Orthorhombic Na2CoMnF7 from first principles

The starting structure is that of Na2NiAlF7 (Imma), with Al replaced by Co, and Ni replaced by Mn.

Method
VASP relaxed the atoms and the lattice in PBE+U, with PBE PAW potentials (F, Na_pv, Mn_pv, Co), a 520 eV cutoff, Gaussian smearing of 0.05 eV, U = 3.9 eV on Mn d, U = 3.32 eV on Co d and 4×4×4 k-points along the computed cell's own vectors. r2SCAN was run once at that geometry, with no U, from the same starting spins. The spins are collinear and spin–orbit coupling is left out, so no moment has an orbital part. An atom's moment is the part within a sphere round it, so the atoms' moments needn't add up to the cell's. In a test, such moments on V to Ni lay typically 0.2 to 0.4 μB from measured ordered moments. In a test, a search of spin orders like the one below ended with antiparallel spins for three in four known antiferromagnets, and with parallel ones for seven in eight ferromagnets.

Computing times, on virtual CPUs of a shared Intel Xeon server
Method | k-points | Work | Runs | Total CPU time
PBE+U (VASP) | 4×4×4 | 1 cell of 22 atoms, relaxed | 30 | 51 h
r2SCAN (VASP) | 4×4×4 | 1 cell of 22 atoms, fixed geometry | 1 | 2 h
A total includes any relaxation, mostly from another method's geometry, and further runs for band edges, spin states, other properties or references, whose cells and meshes can differ.

The PBE+U formation energy is against the pure elements, each relaxed by the same method but with no U on Mn or Co. It includes the fitted corrections of Wang et al. (2021) that the Materials Project uses: −0.462 eV for each F, −1.668 eV for each Mn and −1.638 eV for each Co. In a test on known compounds, such values lay typically 0.05 eV per atom from measured enthalpies, and over 0.18 in one case of ten. It doesn't show whether the crystal is stable against other compounds.

Structure
The crystal is orthorhombic (Imma). Its 22-atom cell in JSON:
{"lattice_angstrom": [[-3.8322, 5.159, 3.7163], [3.8322, -5.159, 3.7163], [3.8322, 5.159, -3.7163]], "species": ["F", "F", "F", "F", "F", "F", "F", "F", "F", "F", "F", "F", "F", "F", "Na", "Na", "Na", "Na", "Mn", "Mn", "Co", "Co"], "fractional": [[0.5479, 0.2223, 0.9163], [0.194, 0.3684, 0.4163], [0.6043, 0.8543, 0.75], [0.1348, 0.7318, 0.4029], [0.5479, 0.6316, 0.3256], [0.1711, 0.2682, 0.9029], [0.3957, 0.1457, 0.25], [0.8652, 0.2682, 0.5971], [0.8289, 0.7318, 0.0971], [0.4521, 0.3684, 0.6744], [0.194, 0.7777, 0.8256], [0.4521, 0.7777, 0.0837], [0.806, 0.6316, 0.5837], [0.806, 0.2223, 0.1744], [0.0, 0.0, 0.5], [0.0, 0.5, 0.0], [0.0, 0.0, 0.0], [0.5, 0.0, 0.5], [0.5, 0.0, 0.0], [0.5, 0.5, 0.5], [0.5, 0.5, 0.0], [0.0, 0.5, 0.5]]}

Spin moments in μB, in the same order of atoms:
PBE+U: 0.01 0.01 0.09 0.03 0.01 0.03 0.09 0.03 0.03 0.01 0.01 0.01 0.01 0.01 0.00 0.00 0.00 0.00 3.88 3.88 2.77 2.77
r2SCAN: 0.03 0.03 0.11 0.04 0.03 0.04 0.11 0.04 0.04 0.03 0.03 0.03 0.03 0.03 0.00 0.00 0.00 0.00 3.82 3.82 2.72 2.72

Results
Net spin moment of the 22-atom cell: PBE+U gives 14.00 μB, r2SCAN gives 14.01 μB
Formation energy: PBE+U gives −2.763 eV/atom
Volume: PBE+U gives 13.36 Å³ per atom

In PBE+U the state given has parallel spins, and a gap at the computed k-points. Its spins started with sizes of 5 μB on Mn and 4 μB on Co. The crystal was first relaxed from a start with parallel spins, and two other patterns of signs were then tried at that geometry. The first state is the one given. The nearest other had antiparallel spins that don't cancel, with a net moment of 8.00 μB for this cell, and lay within 1 meV per atom of Co or Mn of it, above or below. So small a difference leaves the true order open. The same was done from low starting moments on Co, which ended 59 meV per atom higher, with no moment on Co. The relaxation kept the symmetry of the atoms and their starting spins. Any distortions of under 0.02 Å were then averaged out.